Relaxed structures: SnPtSSe3

One point defect at a time was put into SnPtSSe3: S vacancy (next to 2 Pt and 1 Sn); Pt-on-Se antisite (site 3 of 6); O interstitial. The perfect cell has 24 atoms. Its lattice was held, and the atoms relaxed.

A neutral S vacancy (next to 2 Pt and 1 Sn) in SnPtSSe3 (Pm), 24-atom cell, relaxed in rev-vdW-DF2 (VASP):
23
Lattice="-6.5182 3.7822 0.0683 6.5182 3.7822 -0.0683 0.1138 3.7822 -11.0776" pbc="T T T"
Sn 0.177 7.564 -11.005
S 2.507 7.564 -9.884
Se -1.118 5.682 -9.501
Se -1.118 9.447 -9.501
Se -5.28 5.684 -6.952
Se 1.238 5.663 -7.021
Se -2.337 3.782 -6.882
Se -2.34 7.564 -6.91
Sn -0.026 3.782 -5.494
Pt -3.243 5.674 -5.459
Pt 3.275 5.673 -5.527
Sn -0.026 7.564 -5.506
S 5.288 5.658 -4.177
Se 2.309 3.782 -4.114
S -1.23 5.688 -4.109
Se 2.321 7.564 -4.122
Se 4.397 3.782 -1.596
Se 1.293 1.89 -1.495
Se 1.293 5.674 -1.495
Se -2.294 3.782 -1.247
Pt 3.343 1.975 -0.078
Pt 3.343 5.589 -0.078
Sn -6.462 3.782 0.058

A neutral Pt-on-Se antisite (site 3 of 6) in SnPtSSe3 (Pm), 24-atom cell, relaxed in rev-vdW-DF2 (VASP) (doubtful: the reference from which the result counts may be unsound):
24
Lattice="-6.5182 3.7822 0.0683 6.5182 3.7822 -0.0683 0.1138 3.7822 -11.0776" pbc="T T T"
S -4.037 7.564 -9.993
S 2.529 7.564 -10.028
Se -1.04 5.644 -9.732
Se -1.04 9.485 -9.732
Se 1.223 5.649 -6.832
Se -5.295 5.697 -6.764
Se -2.235 3.782 -6.669
Se -2.397 7.564 -6.681
Sn -0.055 7.564 -5.377
Pt -3.258 5.682 -5.264
Pt 3.26 5.665 -5.333
Sn 0.085 3.782 -5.211
S 5.237 5.616 -3.995
Se 2.3 7.564 -3.998
S -1.281 5.731 -3.926
Pt 2.217 3.782 -3.662
Se 1.327 2.013 -1.824
Se 1.327 5.551 -1.824
Se 4.198 3.782 -1.683
Se -2.229 3.782 -1.535
Pt -3.209 5.678 -0.18
Pt 3.309 5.668 -0.249
Sn 0.103 7.564 -0.184
Sn 0.1 3.782 -0.099

A neutral O interstitial in SnPtSSe3 (Pm), 24-atom cell, relaxed in rev-vdW-DF2 (VASP):
25
Lattice="-6.5182 3.7822 0.0683 6.5182 3.7822 -0.0683 0.1138 3.7822 -11.0776" pbc="T T T"
Sn 0.17 3.795 -11.01
Pt 3.379 5.692 -10.998
Pt -3.139 5.681 -10.93
Sn 0.185 7.577 -10.928
S -4.088 7.577 -9.702
S 2.458 7.577 -9.744
Se -1.072 5.666 -9.429
Se -1.072 9.488 -9.429
Se -2.325 3.795 -6.958
Se -5.348 5.657 -6.965
Se 1.17 5.715 -7.033
Se -2.452 7.577 -7.036
Pt 3.255 5.694 -5.614
Sn -0.205 7.577 -5.65
Sn -0.051 3.795 -5.496
Pt -3.263 5.678 -5.545
Se 2.301 3.795 -4.177
S -1.298 5.686 -4.177
S 5.22 5.687 -4.245
Se -3.814 3.795 -4.011
O 0.955 7.577 -3.941
Se 1.229 1.923 -1.451
Se 1.229 5.667 -1.451
Se 4.214 3.795 -1.316
Se -2.266 3.795 -1.191
